Relaxed structures: CdSe

In CdSe, a fraction x of the Cd atoms was replaced by Mg. Every composition used one cell of 8 atoms with 4 of these sites, and the atoms and the lattice relaxed.

CdSe (F-43m), relaxed in HSE06 (our DFT code):
{"group": "F-43m", "cell": {"a": 6.144}, "sites": [["Cd", "4a", 0, 0, 0], ["Se", "4c", 0.25, 0.25, 0.25]]}

CdSe (F-43m), relaxed in r2SCAN+D3(BJ)-ATM (our DFT code):
{"group": "F-43m", "cell": {"a": 6.108}, "sites": [["Cd", "4a", 0, 0, 0], ["Se", "4c", 0.25, 0.25, 0.25]]}

MgCd3Se4 (P-43m), relaxed in HSE06 (our DFT code):
{"group": "P-43m", "cell": {"a": 6.095}, "sites": [["Cd", "3c", 0, 0.5, 0.5], ["Mg", "1a", 0, 0, 0], ["Se", "4e", 0.2448, 0.2448, 0.2448]]}

MgCd3Se4 (P-43m), relaxed in r2SCAN+D3(BJ)-ATM (our DFT code):
{"group": "P-43m", "cell": {"a": 6.06}, "sites": [["Cd", "3c", 0, 0.5, 0.5], ["Mg", "1a", 0, 0, 0], ["Se", "4e", 0.2445, 0.2445, 0.2445]]}

MgCd3Se4 (P-43m), relaxed in LDA (CP2K):
{"group": "P-43m", "cell": {"a": 6.01}, "sites": [["Cd", "3c", 0, 0.5, 0.5], ["Mg", "1a", 0, 0, 0], ["Se", "4e", 0.2466, 0.2466, 0.2466]]}

MgCdSe2 (P-4m2), relaxed in HSE06 (our DFT code):
{"group": "P-4m2", "cell": {"a": 4.285, "c": 6.021}, "sites": [["Cd", "1a", 0, 0, 0], ["Mg", "1c", 0.5, 0.5, 0.5], ["Se", "2g", 0, 0.5, 0.7392]]}

MgCdSe2 (P-4m2), relaxed in r2SCAN+D3(BJ)-ATM (our DFT code):
{"group": "P-4m2", "cell": {"a": 4.262, "c": 5.983}, "sites": [["Cd", "1a", 0, 0, 0], ["Mg", "1c", 0.5, 0.5, 0.5], ["Se", "2g", 0, 0.5, 0.7386]]}

MgCdSe2 (P-4m2), relaxed in LDA (CP2K):
{"group": "P-4m2", "cell": {"a": 4.246, "c": 5.93}, "sites": [["Cd", "1a", 0, 0, 0], ["Mg", "1c", 0.5, 0.5, 0.5], ["Se", "2g", 0, 0.5, 0.7422]]}

Mg3CdSe4 (P-43m), relaxed in HSE06 (our DFT code):
{"group": "P-43m", "cell": {"a": 6.0}, "sites": [["Cd", "1b", 0.5, 0.5, 0.5], ["Mg", "3d", 0, 0, 0.5], ["Se", "4e", 0.2445, 0.2445, 0.7555]]}

Mg3CdSe4 (P-43m), relaxed in r2SCAN+D3(BJ)-ATM (our DFT code):
{"group": "P-43m", "cell": {"a": 5.967}, "sites": [["Cd", "1b", 0.5, 0.5, 0.5], ["Mg", "3d", 0, 0, 0.5], ["Se", "4e", 0.2442, 0.2442, 0.7558]]}

Mg3CdSe4 (P-43m), relaxed in LDA (CP2K):
{"group": "P-43m", "cell": {"a": 5.949}, "sites": [["Cd", "1b", 0.5, 0.5, 0.5], ["Mg", "3d", 0, 0, 0.5], ["Se", "4e", 0.2457, 0.2457, 0.7543]]}

MgSe (F-43m), relaxed in HSE06 (our DFT code):
{"group": "F-43m", "cell": {"a": 5.954}, "sites": [["Mg", "4a", 0, 0, 0], ["Se", "4c", 0.25, 0.25, 0.25]]}

MgSe (F-43m), relaxed in r2SCAN+D3(BJ)-ATM (our DFT code):
{"group": "F-43m", "cell": {"a": 5.922}, "sites": [["Mg", "4a", 0, 0, 0], ["Se", "4c", 0.25, 0.25, 0.25]]}

MgSe (F-43m), relaxed in LDA (CP2K):
{"group": "F-43m", "cell": {"a": 5.918}, "sites": [["Mg", "4a", 0, 0, 0], ["Se", "4c", 0.25, 0.25, 0.25]]}
